Relaxed structures: Ca6PdSb2

In Ca6PdSb2, one Sb atom in 6 was replaced by P, As or Bi. All runs used one cell of 27 atoms, in which the atoms and the lattice relaxed.

Ca6PdSb2 (P-62m), relaxed in PBEsol (VASP):
{"group": "P-62m", "cell": {"a": 8.24, "c": 4.462}, "sites": [["Ca", "3f", 0, 0.5921, 0], ["Ca", "3g", 0, 0.2452, 0.5], ["Pd", "1a", 0, 0, 0], ["Sb", "2d", "1/3", "2/3", 0.5]]}

P substituting for Sb in Ca6PdSb2 (P-62m), 1 in 6, relaxed in r2SCAN (VASP):
{"group": "R3", "cell": {"a": 14.265, "c": 13.575}, "sites": [["Ca", "9b", 0.0777, 0.8379, 0.1668], ["Ca", "9b", 0.0796, 0.8273, 0.5023], ["Ca", "9b", 0.0807, 0.5837, 0.4981], ["Ca", "9b", 0.189, 0.0566, 0.0019], ["Ca", "9b", 0.194, 0.0597, 0.3332], ["Ca", "9b", 0.1942, 0.4657, 0.3323], ["P", "3a", 0, 0, 0.1646], ["Pd", "9b", 0.0048, 0.6705, 0.0002], ["Sb", "3a", 0, 0, 0.5004], ["Sb", "3a", 0, 0, 0.831], ["Sb", "9b", 0.0002, 0.3341, 0.8333]]}

P substituting for Sb in Ca6PdSb2 (P-62m), 1 in 6, relaxed in PBEsol (VASP):
{"group": "R3", "cell": {"a": 14.117, "c": 13.373}, "sites": [["Ca", "9b", 0.0777, 0.8376, 0.1667], ["Ca", "9b", 0.0797, 0.8274, 0.5028], ["Ca", "9b", 0.0806, 0.5837, 0.4977], ["Ca", "9b", 0.1893, 0.0575, 0.0018], ["Ca", "9b", 0.1939, 0.0605, 0.333], ["Ca", "9b", 0.1947, 0.4646, 0.3324], ["P", "3a", 0, 0, 0.1649], ["Pd", "9b", 0.0052, 0.6706, 0.0002], ["Sb", "3a", 0, 0, 0.5012], ["Sb", "3a", 0, 0, 0.8303], ["Sb", "9b", 0.0002, 0.3341, 0.8333]]}

As substituting for Sb in Ca6PdSb2 (P-62m), 1 in 6, relaxed in r2SCAN (VASP):
{"group": "R3", "cell": {"a": 14.309, "c": 13.577}, "sites": [["As", "3a", 0, 0, 0.4996], ["Ca", "9b", 0.0791, 0.8356, 0.4998], ["Ca", "9b", 0.0803, 0.8282, 0.835], ["Ca", "9b", 0.081, 0.584, 0.8321], ["Ca", "9b", 0.1913, 0.0576, 0.3347], ["Ca", "9b", 0.1941, 0.0597, 0.6662], ["Ca", "9b", 0.1949, 0.4668, 0.666], ["Pd", "9b", 0.0034, 0.6692, 0.3334], ["Sb", "3a", 0, 0, 0.1653], ["Sb", "3a", 0, 0, 0.8338], ["Sb", "9b", 0.0001, 0.3338, 0.1666]]}

As substituting for Sb in Ca6PdSb2 (P-62m), 1 in 6, relaxed in PBEsol (VASP):
{"group": "R3", "cell": {"a": 14.164, "c": 13.373}, "sites": [["As", "3a", 0, 0, 0.4997], ["Ca", "9b", 0.0791, 0.8353, 0.4998], ["Ca", "9b", 0.0803, 0.8282, 0.8354], ["Ca", "9b", 0.0809, 0.584, 0.8317], ["Ca", "9b", 0.1917, 0.0587, 0.3346], ["Ca", "9b", 0.1945, 0.0607, 0.6662], ["Ca", "9b", 0.1954, 0.466, 0.666], ["Pd", "9b", 0.0037, 0.6694, 0.3334], ["Sb", "3a", 0, 0, 0.1647], ["Sb", "3a", 0, 0, 0.8343], ["Sb", "9b", 0.0001, 0.3338, 0.1666]]}

Bi substituting for Sb in Ca6PdSb2 (P-62m), 1 in 6, relaxed in r2SCAN (VASP):
{"group": "R3", "cell": {"a": 14.454, "c": 13.61}, "sites": [["Bi", "3a", 0, 0, 0.4999], ["Ca", "9b", 0.0802, 0.5845, 0.1671], ["Ca", "9b", 0.0815, 0.8302, 0.167], ["Ca", "9b", 0.0819, 0.8305, 0.8326], ["Ca", "9b", 0.1956, 0.4681, 0.334], ["Ca", "9b", 0.1956, 0.4676, 0.9992], ["Ca", "9b", 0.1956, 0.0599, 0.0001], ["Pd", "9b", 0.0004, 0.6661, 0.6667], ["Sb", "3a", 0, 0, 0.167], ["Sb", "3a", 0, 0, 0.8331], ["Sb", "9b", 0.0002, 0.3334, 0.8333]]}

Bi substituting for Sb in Ca6PdSb2 (P-62m), 1 in 6, relaxed in PBEsol (VASP):
{"group": "R3", "cell": {"a": 14.307, "c": 13.403}, "sites": [["Bi", "3a", 0, 0, 0.4999], ["Ca", "9b", 0.08, 0.5845, 0.1671], ["Ca", "9b", 0.0815, 0.8302, 0.1671], ["Ca", "9b", 0.0819, 0.8305, 0.8324], ["Ca", "9b", 0.196, 0.4674, 0.3341], ["Ca", "9b", 0.196, 0.0609, 0.0001], ["Ca", "9b", 0.1961, 0.4668, 0.9991], ["Pd", "9b", 0.0005, 0.666, "2/3"], ["Sb", "3a", 0, 0, 0.1672], ["Sb", "3a", 0, 0, 0.8329], ["Sb", "9b", 0.0001, 0.3334, 0.8333]]}
